Relaxed structures: GaAl7N8

Biaxial strain was applied to GaAl7N8 in the (001) plane. Positive strain is tensile. Indices refer to the conventional cell of the ordered crystal (Cmmm). On the cubic axes of the simpler crystal in which Al and Ga aren't told apart, (001) is of the type {110}. The atoms and the rest of the lattice relaxed, so that the only stress is the imposed one.

GaAl7N8 (Cmmm), relaxed in r2SCAN (VASP):
{"group": "Cmmm", "cell": {"a": 5.742, "b": 16.241, "c": 2.871}, "sites": [["Al", "2b", 0, 0.5, 0], ["Al", "4i", 0, 0.2503, 0], ["Al", "8q", 0.249, 0.3741, 0.5], ["Ga", "2a", 0, 0, 0], ["N", "4f", 0.25, 0.25, 0.5], ["N", "4h", 0.2418, 0.5, 0.5], ["N", "4i", 0, 0.1272, 0], ["N", "4i", 0, 0.3743, 0]]}

GaAl7N8 (Cmmm), relaxed in PBEsol (VASP):
{"group": "Cmmm", "cell": {"a": 5.755, "b": 16.278, "c": 2.877}, "sites": [["Al", "2b", 0, 0.5, 0], ["Al", "4i", 0, 0.2504, 0], ["Al", "8q", 0.2492, 0.3742, 0.5], ["Ga", "2a", 0, 0, 0], ["N", "4f", 0.25, 0.25, 0.5], ["N", "4h", 0.2422, 0.5, 0.5], ["N", "4i", 0, 0.1271, 0], ["N", "4i", 0, 0.3744, 0]]}

GaAl7N8 (Cmmm), -2% biaxial strain in the (001) plane, relaxed in r2SCAN (VASP):
{"group": "Cmmm", "cell": {"a": 5.627, "b": 15.916, "c": 2.888}, "sites": [["Al", "2b", 0, 0.5, 0], ["Al", "4i", 0, 0.2504, 0], ["Al", "8q", 0.2491, 0.3742, 0.5], ["Ga", "2a", 0, 0, 0], ["N", "4f", 0.25, 0.25, 0.5], ["N", "4h", 0.242, 0.5, 0.5], ["N", "4i", 0, 0.1272, 0], ["N", "4i", 0, 0.3745, 0]]}

GaAl7N8 (Cmmm), -2% biaxial strain in the (001) plane, relaxed in PBEsol (VASP):
{"group": "Cmmm", "cell": {"a": 5.64, "b": 15.952, "c": 2.896}, "sites": [["Al", "2b", 0, 0.5, 0], ["Al", "4i", 0, 0.2505, 0], ["Al", "8q", 0.2493, 0.3743, 0.5], ["Ga", "2a", 0, 0, 0], ["N", "4f", 0.25, 0.25, 0.5], ["N", "4h", 0.2423, 0.5, 0.5], ["N", "4i", 0, 0.1271, 0], ["N", "4i", 0, 0.3746, 0]]}

GaAl7N8 (Cmmm), -1% biaxial strain in the (001) plane, relaxed in r2SCAN (VASP):
{"group": "Cmmm", "cell": {"a": 5.685, "b": 16.078, "c": 2.879}, "sites": [["Al", "2b", 0, 0.5, 0], ["Al", "4i", 0, 0.2504, 0], ["Al", "8q", 0.249, 0.3742, 0.5], ["Ga", "2a", 0, 0, 0], ["N", "4f", 0.25, 0.25, 0.5], ["N", "4h", 0.2419, 0.5, 0.5], ["N", "4i", 0, 0.1272, 0], ["N", "4i", 0, 0.3744, 0]]}

GaAl7N8 (Cmmm), -1% biaxial strain in the (001) plane, relaxed in PBEsol (VASP):
{"group": "Cmmm", "cell": {"a": 5.697, "b": 16.115, "c": 2.886}, "sites": [["Al", "2b", 0, 0.5, 0], ["Al", "4i", 0, 0.2505, 0], ["Al", "8q", 0.2492, 0.3742, 0.5], ["Ga", "2a", 0, 0, 0], ["N", "4f", 0.25, 0.25, 0.5], ["N", "4h", 0.2423, 0.5, 0.5], ["N", "4i", 0, 0.1271, 0], ["N", "4i", 0, 0.3745, 0]]}

GaAl7N8 (Cmmm), +1% biaxial strain in the (001) plane, relaxed in r2SCAN (VASP):
{"group": "Cmmm", "cell": {"a": 5.8, "b": 16.403, "c": 2.863}, "sites": [["Al", "2b", 0, 0.5, 0], ["Al", "4i", 0, 0.2503, 0], ["Al", "8q", 0.2489, 0.374, 0.5], ["Ga", "2a", 0, 0, 0], ["N", "4f", 0.25, 0.25, 0.5], ["N", "4h", 0.2417, 0.5, 0.5], ["N", "4i", 0, 0.1272, 0], ["N", "4i", 0, 0.3742, 0]]}

GaAl7N8 (Cmmm), +1% biaxial strain in the (001) plane, relaxed in PBEsol (VASP):
{"group": "Cmmm", "cell": {"a": 5.813, "b": 16.44, "c": 2.869}, "sites": [["Al", "2b", 0, 0.5, 0], ["Al", "4i", 0, 0.2504, 0], ["Al", "8q", 0.2491, 0.3741, 0.5], ["Ga", "2a", 0, 0, 0], ["N", "4f", 0.25, 0.25, 0.5], ["N", "4h", 0.2421, 0.5, 0.5], ["N", "4i", 0, 0.1271, 0], ["N", "4i", 0, 0.3743, 0]]}

GaAl7N8 (Cmmm), +2% biaxial strain in the (001) plane, relaxed in r2SCAN (VASP):
{"group": "Cmmm", "cell": {"a": 5.857, "b": 16.566, "c": 2.856}, "sites": [["Al", "2b", 0, 0.5, 0], ["Al", "4i", 0, 0.2503, 0], ["Al", "8q", 0.2489, 0.3739, 0.5], ["Ga", "2a", 0, 0, 0], ["N", "4f", 0.25, 0.25, 0.5], ["N", "4h", 0.2416, 0.5, 0.5], ["N", "4i", 0, 0.1272, 0], ["N", "4i", 0, 0.3741, 0]]}

GaAl7N8 (Cmmm), +2% biaxial strain in the (001) plane, relaxed in PBEsol (VASP):
{"group": "Cmmm", "cell": {"a": 5.87, "b": 16.603, "c": 2.862}, "sites": [["Al", "2b", 0, 0.5, 0], ["Al", "4i", 0, 0.2503, 0], ["Al", "8q", 0.2491, 0.374, 0.5], ["Ga", "2a", 0, 0, 0], ["N", "4f", 0.25, 0.25, 0.5], ["N", "4h", 0.242, 0.5, 0.5], ["N", "4i", 0, 0.1271, 0], ["N", "4i", 0, 0.3742, 0]]}

GaAl7N8 (Cmmm), +2% biaxial strain in the (001) plane, other dimensions held, relaxed in r2SCAN (VASP):
{"group": "Cmmm", "cell": {"a": 5.857, "b": 16.566, "c": 2.871}, "sites": [["Al", "2b", 0, 0.5, 0], ["Al", "4i", 0, 0.2503, 0], ["Al", "8q", 0.2489, 0.3739, 0.5], ["Ga", "2a", 0, 0, 0], ["N", "4f", 0.25, 0.25, 0.5], ["N", "4h", 0.2416, 0.5, 0.5], ["N", "4i", 0, 0.1272, 0], ["N", "4i", 0, 0.3741, 0]]}

GaAl7N8 (Cmmm), +2% biaxial strain in the (001) plane, other dimensions held, relaxed in PBEsol (VASP):
{"group": "Cmmm", "cell": {"a": 5.87, "b": 16.603, "c": 2.877}, "sites": [["Al", "2b", 0, 0.5, 0], ["Al", "4i", 0, 0.2504, 0], ["Al", "8q", 0.2491, 0.374, 0.5], ["Ga", "2a", 0, 0, 0], ["N", "4f", 0.25, 0.25, 0.5], ["N", "4h", 0.242, 0.5, 0.5], ["N", "4i", 0, 0.1271, 0], ["N", "4i", 0, 0.3742, 0]]}
